Relaxed structures: CuAlCr4S8

A uniaxial stress strained CuAlCr4S8 along [111]. Positive strain is tensile. The atoms and the rest of the lattice relaxed, so that the only stress is the imposed one.

CuAlCr4S8 (F-43m), -1% uniaxial strain along [111], spin-polarized, relaxed in PBE (VASP):
{"group": "R3m", "cell": {"a": 7.064, "c": 17.082}, "sites": [["Al", "3a", 0, 0, 0.4994], ["Cr", "3a", 0, 0, 0.8785], ["Cr", "9b", 0.1716, 0.3432, 0.7072], ["Cu", "3a", 0, 0, 0.2509], ["S", "3a", 0, 0, 0.1164], ["S", "3a", 0, 0, 0.6331], ["S", "9b", 0.0235, 0.5117, 0.6279], ["S", "9b", 0.1771, 0.3543, 0.4555]]}

CuAlCr4S8 (F-43m), +1% uniaxial strain along [111], spin-polarized, relaxed in PBE (VASP):
{"group": "R3m", "cell": {"a": 7.025, "c": 17.427}, "sites": [["Al", "3a", 0, 0, 0.4994], ["Cr", "3a", 0, 0, 0.1212], ["Cr", "9b", 0.0095, 0.5048, 0.6263], ["Cu", "3a", 0, 0, 0.7509], ["S", "3a", 0, 0, 0.3671], ["S", "3a", 0, 0, 0.8841], ["S", "9b", 0.0216, 0.5108, 0.8775], ["S", "9b", 0.1785, 0.3569, 0.7053]]}

CuAlCr4S8 (F-43m), +2% uniaxial strain along [111], spin-polarized, relaxed in PBE (VASP):
{"group": "R3m", "cell": {"a": 7.006, "c": 17.6}, "sites": [["Al", "3a", 0, 0, 0.5011], ["Cr", "3a", 0, 0, 0.879], ["Cr", "9b", 0.1714, 0.3427, 0.707], ["Cu", "3a", 0, 0, 0.2483], ["S", "3a", 0, 0, 0.1156], ["S", "3a", 0, 0, 0.6328], ["S", "9b", 0.0236, 0.5118, 0.628], ["S", "9b", 0.1776, 0.3552, 0.456]]}

CuAlCr4S8 (F-43m), +2% uniaxial strain along [111], other dimensions held, spin-polarized, relaxed in PBE (VASP):
{"group": "R3m", "cell": {"a": 7.044, "c": 17.6}, "sites": [["Al", "3a", 0, 0, 0.5008], ["Cr", "3a", 0, 0, 0.879], ["Cr", "9b", 0.1715, 0.343, 0.707], ["Cu", "3a", 0, 0, 0.2488], ["S", "3a", 0, 0, 0.1155], ["S", "3a", 0, 0, 0.6328], ["S", "9b", 0.0243, 0.5122, 0.6281], ["S", "9b", 0.1776, 0.3552, 0.4559]]}
